Relaxed structures: V2MnCoAs2

Biaxial strain was applied to V2MnCoAs2 in the (11-20) plane. Positive strain is tensile. Indices refer to the conventional cell of the ordered crystal (R3m). On the cubic axes of the simpler crystal in which Mn and Co aren't told apart, (11-20) is of the type {110}. The atoms and the rest of the lattice relaxed, so that the only stress is the imposed one.

V2MnCoAs2 (R3m), -1.5% biaxial strain in the (11-20) plane, relaxed in PBE:
{"group": "Cm", "cell": {"a": 6.689, "b": 3.971, "c": 6.629, "beta": 109.65}, "sites": [["As", "2a", 0.2478, 0, 0.7486], ["As", "2a", 0.2506, 0.5, 0.2566], ["Co", "2a", 0.1266, 0.5, 0.8781], ["Mn", "2a", 0.124, 0, 0.367], ["V", "2a", 0.0027, 0, 0.0047], ["V", "2a", 0.4982, 0, 0.495]]}

V2MnCoAs2 (R3m), -3% biaxial strain in the (11-20) plane, relaxed in PBE:
{"group": "Cm", "cell": {"a": 6.587, "b": 4.02, "c": 6.528, "beta": 109.65}, "sites": [["As", "2a", 0.2466, 0, 0.7501], ["As", "2a", 0.2495, 0.5, 0.2578], ["Co", "2a", 0.1269, 0.5, 0.8772], ["Mn", "2a", 0.1255, 0, 0.3664], ["V", "2a", 0.0034, 0, 0.0037], ["V", "2a", 0.4981, 0, 0.4947]]}

V2MnCoAs2 (R3m), -4.5% biaxial strain in the (11-20) plane, relaxed in PBE:
{"group": "Cm", "cell": {"a": 6.485, "b": 4.071, "c": 6.427, "beta": 109.65}, "sites": [["As", "2a", 0.2454, 0, 0.7515], ["As", "2a", 0.2484, 0.5, 0.259], ["Co", "2a", 0.1273, 0.5, 0.8764], ["Mn", "2a", 0.1269, 0, 0.3658], ["V", "2a", 0.0039, 0, 0.0028], ["V", "2a", 0.4981, 0, 0.4945]]}

V2MnCoAs2 (R3m), -4.5% biaxial strain in the (11-20) plane, other dimensions held, relaxed in PBE:
{"group": "Cm", "cell": {"a": 6.485, "b": 3.92, "c": 6.427, "beta": 109.65}, "sites": [["As", "2a", 0.2469, 0, 0.7501], ["As", "2a", 0.2497, 0.5, 0.2573], ["Co", "2a", 0.1266, 0.5, 0.8772], ["Mn", "2a", 0.1251, 0, 0.3673], ["V", "2a", 0.0029, 0, 0.0028], ["V", "2a", 0.4988, 0, 0.4952]]}
